Trigonal C3Si3N8 from first principles

This crystal was derived from Ge3Si3N8 (R-3m; itself made from Si3N4 by substitution) by replacing Ge by C.

Structure relaxed by PBEsol in the program VASP. Relaxed separately: the machine-learned potential PET-MAD-S 1.6+D3(BJ).

Computing times, on virtual CPUs of a shared server
Method | k-points | One run
PBEsol (VASP) | 6×6×6 | 2.4 min on 1 CPU
PET-MAD-S 1.6+D3(BJ) | n/a | under 1 s on 1 CPU
One run is the wall time to compute the 14-atom cell from scratch, at fixed geometry with those k-points, plus any analysis of its bands, orbitals and charges, which differs between methods.

A machine-learned potential finds that this structure, once disturbed, distorts and gains at least 430 meV per atom. The formation energy's elemental references include diamond-cubic C.

The crystal is trigonal (R-3m). Its primitive cell in POSCAR format:
C3Si3N8
1.0
2.5686 1.483 4.1433
-2.5686 1.483 4.1433
0 -2.966 4.1433
N Si C
8 3 3
Direct
0.7493 0.2535 0.2535
0.7465 0.7465 0.2507
0.7465 0.2507 0.7465
0.7527 0.7527 0.7527
0.2535 0.7493 0.2535
0.2473 0.2473 0.2473
0.2507 0.7465 0.7465
0.2535 0.2535 0.7493
0.5 0 0.5
0.5 0.5 0
0 0.5 0.5
0.5 0.5 0.5
0.8711 0.8711 0.8711
0.1289 0.1289 0.1289

Si has 6 N at 1.82 to 1.83 Å.

Method | Band gap (eV) | Formation energy (eV/atom) | Volume per atom (Å³)
PBEsol | 0.40 | 0.158 | 6.76
PET-MAD-S 1.6+D3(BJ) | n/a | 0.220 | 6.78

In PBEsol the gap is indirect; the valence edge is mainly N p; the conduction edge is mainly C s, N p and N s.

At 0 K, PET-MAD-S 1.6+D3(BJ) finds it unstable against strain. In PBEsol it is unstable against its elements.